Relaxed structures: NiCu3Ag2

A uniaxial stress strained NiCu3Ag2 along [0001]. Positive strain is tensile. The atoms and the rest of the lattice relaxed, so that the only stress is the imposed one.

NiCu3Ag2 (P-3m1), relaxed in LDA (VASP):
{"group": "P-3m1", "cell": {"a": 2.649, "c": 12.515}, "sites": [["Ag", "2d", "1/3", "2/3", 0.6743], ["Cu", "1b", 0, 0, 0.5], ["Cu", "2d", "1/3", "2/3", 0.1508], ["Ni", "1a", 0, 0, 0]]}

NiCu3Ag2 (P-3m1), relaxed in r2SCAN+SOC (our DFT code):
{"group": "P-3m1", "cell": {"a": 2.691, "c": 12.775}, "sites": [["Ag", "2d", "1/3", "2/3", 0.6747], ["Cu", "1b", 0, 0, 0.5], ["Cu", "2d", "1/3", "2/3", 0.1499], ["Ni", "1a", 0, 0, 0]]}

NiCu3Ag2 (P-3m1), relaxed in optB88-vdW (SIESTA):
{"group": "P-3m1", "cell": {"a": 2.729, "c": 12.9}, "sites": [["Ag", "2d", "1/3", "2/3", 0.6749], ["Cu", "1b", 0, 0, 0.5], ["Cu", "2d", "1/3", "2/3", 0.1493], ["Ni", "1a", 0, 0, 0]]}

NiCu3Ag2 (P-3m1), -1% uniaxial strain along [0001], relaxed in r2SCAN (our DFT code):
{"group": "P-3m1", "cell": {"a": 2.699, "c": 12.644}, "sites": [["Ag", "2d", "1/3", "2/3", 0.6746], ["Cu", "1b", 0, 0, 0.5], ["Cu", "2d", "1/3", "2/3", 0.15], ["Ni", "1a", 0, 0, 0]]}

NiCu3Ag2 (P-3m1), -1% uniaxial strain along [0001], relaxed in PBEsol (our DFT code):
{"group": "P-3m1", "cell": {"a": 2.682, "c": 12.561}, "sites": [["Ag", "2d", "1/3", "2/3", 0.6741], ["Cu", "1b", 0, 0, 0.5], ["Cu", "2d", "1/3", "2/3", 0.1511], ["Ni", "1a", 0, 0, 0]]}

NiCu3Ag2 (P-3m1), -1% uniaxial strain along [0001], relaxed in r2SCAN+SOC (our DFT code):
{"group": "P-3m1", "cell": {"a": 2.699, "c": 12.648}, "sites": [["Ag", "2d", "1/3", "2/3", 0.6746], ["Cu", "1b", 0, 0, 0.5], ["Cu", "2d", "1/3", "2/3", 0.1501], ["Ni", "1a", 0, 0, 0]]}

NiCu3Ag2 (P-3m1), -1% uniaxial strain along [0001], relaxed in OFR2 (VASP):
{"group": "P-3m1", "cell": {"a": 2.683, "c": 12.58}, "sites": [["Ag", "2d", "1/3", "2/3", 0.6743], ["Cu", "1b", 0, 0, 0.5], ["Cu", "2d", "1/3", "2/3", 0.1507], ["Ni", "1a", 0, 0, 0]]}

NiCu3Ag2 (P-3m1), -1% uniaxial strain along [0001], relaxed in HSE06 (our DFT code):
{"group": "P-3m1", "cell": {"a": 2.725, "c": 12.807}, "sites": [["Ag", "2d", "1/3", "2/3", 0.6757], ["Cu", "1b", 0, 0, 0.5], ["Cu", "2d", "1/3", "2/3", 0.1491], ["Ni", "1a", 0, 0, 0]]}

NiCu3Ag2 (P-3m1), -1% uniaxial strain along [0001], relaxed in optB88-vdW (SIESTA):
{"group": "P-3m1", "cell": {"a": 2.737, "c": 12.772}, "sites": [["Ag", "2d", "1/3", "2/3", 0.6748], ["Cu", "1b", 0, 0, 0.5], ["Cu", "2d", "1/3", "2/3", 0.1496], ["Ni", "1a", 0, 0, 0]]}

NiCu3Ag2 (P-3m1), +1% uniaxial strain along [0001], relaxed in r2SCAN (our DFT code):
{"group": "P-3m1", "cell": {"a": 2.683, "c": 12.899}, "sites": [["Ag", "2d", "1/3", "2/3", 0.6749], ["Cu", "1b", 0, 0, 0.5], ["Cu", "2d", "1/3", "2/3", 0.1496], ["Ni", "1a", 0, 0, 0]]}

NiCu3Ag2 (P-3m1), +1% uniaxial strain along [0001], relaxed in PBEsol (our DFT code):
{"group": "P-3m1", "cell": {"a": 2.666, "c": 12.815}, "sites": [["Ag", "2d", "1/3", "2/3", 0.6744], ["Cu", "1b", 0, 0, 0.5], ["Cu", "2d", "1/3", "2/3", 0.1506], ["Ni", "1a", 0, 0, 0]]}

NiCu3Ag2 (P-3m1), +1% uniaxial strain along [0001], relaxed in r2SCAN+SOC (our DFT code):
{"group": "P-3m1", "cell": {"a": 2.683, "c": 12.903}, "sites": [["Ag", "2d", "1/3", "2/3", 0.6749], ["Cu", "1b", 0, 0, 0.5], ["Cu", "2d", "1/3", "2/3", 0.1496], ["Ni", "1a", 0, 0, 0]]}

NiCu3Ag2 (P-3m1), +1% uniaxial strain along [0001], relaxed in OFR2 (VASP):
{"group": "P-3m1", "cell": {"a": 2.667, "c": 12.834}, "sites": [["Ag", "2d", "1/3", "2/3", 0.6745], ["Cu", "1b", 0, 0, 0.5], ["Cu", "2d", "1/3", "2/3", 0.1504], ["Ni", "1a", 0, 0, 0]]}

NiCu3Ag2 (P-3m1), +1% uniaxial strain along [0001], relaxed in HSE06 (our DFT code):
{"group": "P-3m1", "cell": {"a": 2.711, "c": 13.065}, "sites": [["Ag", "2d", "1/3", "2/3", 0.6759], ["Cu", "1b", 0, 0, 0.5], ["Cu", "2d", "1/3", "2/3", 0.1486], ["Ni", "1a", 0, 0, 0]]}

NiCu3Ag2 (P-3m1), +1% uniaxial strain along [0001], relaxed in optB88-vdW (SIESTA):
{"group": "P-3m1", "cell": {"a": 2.721, "c": 13.03}, "sites": [["Ag", "2d", "1/3", "2/3", 0.675], ["Cu", "1b", 0, 0, 0.5], ["Cu", "2d", "1/3", "2/3", 0.1491], ["Ni", "1a", 0, 0, 0]]}

NiCu3Ag2 (P-3m1), +2% uniaxial strain along [0001], relaxed in r2SCAN (our DFT code):
{"group": "P-3m1", "cell": {"a": 2.676, "c": 13.027}, "sites": [["Ag", "2d", "1/3", "2/3", 0.6751], ["Cu", "1b", 0, 0, 0.5], ["Cu", "2d", "1/3", "2/3", 0.1492], ["Ni", "1a", 0, 0, 0]]}

NiCu3Ag2 (P-3m1), +2% uniaxial strain along [0001], relaxed in PBEsol (our DFT code):
{"group": "P-3m1", "cell": {"a": 2.659, "c": 12.942}, "sites": [["Ag", "2d", "1/3", "2/3", 0.6746], ["Cu", "1b", 0, 0, 0.5], ["Cu", "2d", "1/3", "2/3", 0.1503], ["Ni", "1a", 0, 0, 0]]}

NiCu3Ag2 (P-3m1), +2% uniaxial strain along [0001], relaxed in LDA (VASP):
{"group": "P-3m1", "cell": {"a": 2.633, "c": 12.766}, "sites": [["Ag", "2d", "1/3", "2/3", 0.6746], ["Cu", "1b", 0, 0, 0.5], ["Cu", "2d", "1/3", "2/3", 0.1503], ["Ni", "1a", 0, 0, 0]]}

NiCu3Ag2 (P-3m1), +2% uniaxial strain along [0001], relaxed in r2SCAN+SOC (our DFT code):
{"group": "P-3m1", "cell": {"a": 2.676, "c": 13.031}, "sites": [["Ag", "2d", "1/3", "2/3", 0.6751], ["Cu", "1b", 0, 0, 0.5], ["Cu", "2d", "1/3", "2/3", 0.1493], ["Ni", "1a", 0, 0, 0]]}

NiCu3Ag2 (P-3m1), +2% uniaxial strain along [0001], relaxed in OFR2 (VASP):
{"group": "P-3m1", "cell": {"a": 2.66, "c": 12.961}, "sites": [["Ag", "2d", "1/3", "2/3", 0.6747], ["Cu", "1b", 0, 0, 0.5], ["Cu", "2d", "1/3", "2/3", 0.1501], ["Ni", "1a", 0, 0, 0]]}

NiCu3Ag2 (P-3m1), +2% uniaxial strain along [0001], relaxed in HSE06 (our DFT code):
{"group": "P-3m1", "cell": {"a": 2.705, "c": 13.195}, "sites": [["Ag", "2d", "1/3", "2/3", 0.676], ["Cu", "1b", 0, 0, 0.5], ["Cu", "2d", "1/3", "2/3", 0.1484], ["Ni", "1a", 0, 0, 0]]}

NiCu3Ag2 (P-3m1), +2% uniaxial strain along [0001], relaxed in optB88-vdW (SIESTA):
{"group": "P-3m1", "cell": {"a": 2.713, "c": 13.159}, "sites": [["Ag", "2d", "1/3", "2/3", 0.6752], ["Cu", "1b", 0, 0, 0.5], ["Cu", "2d", "1/3", "2/3", 0.149], ["Ni", "1a", 0, 0, 0]]}

NiCu3Ag2 (P-3m1), +2% uniaxial strain along [0001], other dimensions held, relaxed in r2SCAN (our DFT code):
{"group": "P-3m1", "cell": {"a": 2.691, "c": 13.027}, "sites": [["Ag", "2d", "1/3", "2/3", 0.6751], ["Cu", "1b", 0, 0, 0.5], ["Cu", "2d", "1/3", "2/3", 0.1491], ["Ni", "1a", 0, 0, 0]]}

NiCu3Ag2 (P-3m1), +2% uniaxial strain along [0001], other dimensions held, relaxed in PBEsol (our DFT code):
{"group": "P-3m1", "cell": {"a": 2.674, "c": 12.942}, "sites": [["Ag", "2d", "1/3", "2/3", 0.6746], ["Cu", "1b", 0, 0, 0.5], ["Cu", "2d", "1/3", "2/3", 0.1502], ["Ni", "1a", 0, 0, 0]]}

NiCu3Ag2 (P-3m1), +2% uniaxial strain along [0001], other dimensions held, relaxed in r2SCAN+SOC (our DFT code):
{"group": "P-3m1", "cell": {"a": 2.69, "c": 13.031}, "sites": [["Ag", "2d", "1/3", "2/3", 0.6751], ["Cu", "1b", 0, 0, 0.5], ["Cu", "2d", "1/3", "2/3", 0.1491], ["Ni", "1a", 0, 0, 0]]}

NiCu3Ag2 (P-3m1), +2% uniaxial strain along [0001], other dimensions held, relaxed in OFR2 (VASP):
{"group": "P-3m1", "cell": {"a": 2.674, "c": 12.961}, "sites": [["Ag", "2d", "1/3", "2/3", 0.6748], ["Cu", "1b", 0, 0, 0.5], ["Cu", "2d", "1/3", "2/3", 0.1499], ["Ni", "1a", 0, 0, 0]]}

NiCu3Ag2 (P-3m1), +2% uniaxial strain along [0001], other dimensions held, relaxed in HSE06 (our DFT code):
{"group": "P-3m1", "cell": {"a": 2.718, "c": 13.195}, "sites": [["Ag", "2d", "1/3", "2/3", 0.6761], ["Cu", "1b", 0, 0, 0.5], ["Cu", "2d", "1/3", "2/3", 0.1482], ["Ni", "1a", 0, 0, 0]]}

NiCu3Ag2 (P-3m1), +2% uniaxial strain along [0001], other dimensions held, relaxed in optB88-vdW (SIESTA):
{"group": "P-3m1", "cell": {"a": 2.729, "c": 13.159}, "sites": [["Ag", "2d", "1/3", "2/3", 0.6751], ["Cu", "1b", 0, 0, 0.5], ["Cu", "2d", "1/3", "2/3", 0.149], ["Ni", "1a", 0, 0, 0]]}
